Relaxed structures: Ca2Au3Zn6

Films of Ca2Au3Zn6 with (10-10) faces were cut to different thicknesses. Each has the bulk's composition, and bare surfaces. Indices refer to the conventional cell of the ordered crystal (P-62m). The in-plane lattice was held at the bulk's, and all atoms relaxed.

Ca2Au3Zn6 (P-62m), relaxed in PBEsol:
{"group": "P-62m", "cell": {"a": 7.65, "c": 4.083}, "sites": [["Au", "3g", 0, 0.397, 0.5], ["Ca", "2c", "1/3", "2/3", 0], ["Zn", "3f", 0, 0.1902, 0], ["Zn", "3g", 0, 0.7311, 0.5]]}

The (10-10) surface of Ca2Au3Zn6 (P-62m), 6.6 Å film, relaxed in r2SCAN:
11
Lattice="4.1067 0 0 0 7.7143 0 0 0 18.2505" pbc="T T F"
Au 2.053 2.248 6.583
Ca 0 0.024 7.016
Zn 2.053 4.846 7.453
Zn 0 3.23 7.738
Zn 2.053 1.758 9.125
Zn 0 5.34 9.125
Au 2.053 6.921 9.125
Zn 0 3.23 10.513
Zn 2.053 4.846 10.798
Ca 0 0.024 11.235
Au 2.053 2.248 11.667

The (10-10) surface of Ca2Au3Zn6 (P-62m), 6.6 Å film, relaxed in PBEsol:
11
Lattice="4.0829 0 0 0 7.6497 0 0 0 18.2505" pbc="T T F"
Au 2.041 2.217 6.578
Ca 0 0.027 7.033
Zn 2.041 4.79 7.481
Zn 0 3.192 7.748
Zn 2.041 1.781 9.125
Zn 0 5.307 9.125
Au 2.041 6.884 9.125
Zn 0 3.192 10.502
Zn 2.041 4.79 10.769
Ca 0 0.027 11.217
Au 2.041 2.217 11.672

The (10-10) surface of Ca2Au3Zn6 (P-62m), 13.2 Å film, relaxed in r2SCAN:
22
Lattice="4.1067 0 0 0 7.7143 0 0 0 24.8603" pbc="T T F"
Au 2.053 2.279 6.537
Ca 0 0.085 7.062
Zn 2.053 4.84 7.504
Zn 0 3.253 7.647
Zn 2.053 1.766 9.131
Zn 0 5.329 9.131
Au 2.053 6.917 9.125
Zn 0 3.099 10.266
Zn 2.053 4.874 10.918
Ca 0 7.681 11.371
Au 2.053 2.306 11.725
Au 2.053 6.163 13.135
Ca 0 3.824 13.49
Zn 2.053 1.017 13.942
Zn 0 6.956 14.594
Zn 0 1.472 15.729
Au 2.053 3.06 15.735
Zn 2.053 5.623 15.729
Zn 0 7.11 17.213
Zn 2.053 0.983 17.356
Ca 0 3.942 17.798
Au 2.053 6.136 18.323

The (10-10) surface of Ca2Au3Zn6 (P-62m), 13.2 Å film, relaxed in PBEsol:
22
Lattice="4.0829 0 0 0 7.6497 0 0 0 24.8603" pbc="T T F"
Au 2.041 2.253 6.548
Ca 0 0.092 7.109
Zn 2.041 4.777 7.575
Zn 0 3.211 7.683
Zn 2.041 1.791 9.144
Zn 0 5.296 9.16
Au 2.041 6.883 9.157
Zn 0 3.066 10.292
Zn 2.041 4.814 10.907
Ca 0 7.617 11.384
Au 2.041 2.274 11.747
Au 2.041 6.099 13.113
Ca 0 3.792 13.477
Zn 2.041 0.99 13.954
Zn 0 6.891 14.568
Zn 0 1.471 15.701
Au 2.041 3.058 15.703
Zn 2.041 5.616 15.716
Zn 0 7.036 17.178
Zn 2.041 0.953 17.285
Ca 0 3.917 17.751
Au 2.041 6.077 18.312

The (10-10) surface of Ca2Au3Zn6 (P-62m), 19.8 Å film, relaxed in r2SCAN:
33
Lattice="4.1067 0 0 0 7.7143 0 0 0 31.4702" pbc="T T F"
Au 2.053 2.273 6.527
Ca 0 0.074 7.007
Zn 2.053 4.828 7.481
Zn 0 3.244 7.65
Zn 2.053 1.768 9.11
Zn 0 5.34 9.092
Au 2.053 6.926 9.08
Zn 0 3.125 10.273
Zn 2.053 4.901 10.887
Ca 0 7.708 11.327
Au 2.053 2.339 11.701
Au 2.053 6.166 13.114
Ca 0 3.833 13.509
Zn 2.053 1.031 13.919
Zn 0 6.977 14.475
Zn 0 1.454 15.735
Au 2.053 3.027 15.735
Zn 2.053 5.596 15.735
Zn 0 6.977 16.996
Zn 2.053 1.031 17.551
Ca 0 3.833 17.961
Au 2.053 6.166 18.356
Au 2.053 2.339 19.769
Ca 0 7.708 20.144
Zn 2.053 4.901 20.583
Zn 0 3.125 21.198
Zn 2.053 1.768 22.36
Zn 0 5.34 22.378
Au 2.053 6.926 22.39
Zn 0 3.244 23.82
Zn 2.053 4.828 23.99
Ca 0 0.074 24.463
Au 2.053 2.273 24.943

The (10-10) surface of Ca2Au3Zn6 (P-62m), 19.8 Å film, relaxed in PBEsol:
33
Lattice="4.0829 0 0 0 7.6497 0 0 0 31.4702" pbc="T T F"
Au 2.041 2.248 6.563
Ca 0 0.083 7.083
Zn 2.041 4.766 7.574
Zn 0 3.198 7.712
Zn 0 5.304 9.148
Au 2.041 6.888 9.137
Zn 2.041 1.791 9.154
Zn 0 3.091 10.327
Zn 2.041 4.84 10.903
Ca 0 7.643 11.366
Au 2.041 2.306 11.756
Au 2.041 6.104 13.117
Ca 0 3.802 13.526
Zn 2.041 1.007 13.966
Zn 0 6.915 14.478
Zn 0 1.454 15.735
Au 2.041 3.029 15.735
Zn 2.041 5.587 15.735
Zn 0 6.915 16.992
Zn 2.041 1.007 17.504
Ca 0 3.802 17.944
Au 2.041 6.104 18.353
Au 2.041 2.306 19.714
Ca 0 7.643 20.104
Zn 2.041 4.84 20.567
Zn 0 3.091 21.143
Zn 2.041 1.791 22.316
Zn 0 5.304 22.322
Au 2.041 6.888 22.333
Zn 0 3.198 23.758
Zn 2.041 4.766 23.896
Ca 0 0.083 24.387
Au 2.041 2.248 24.907
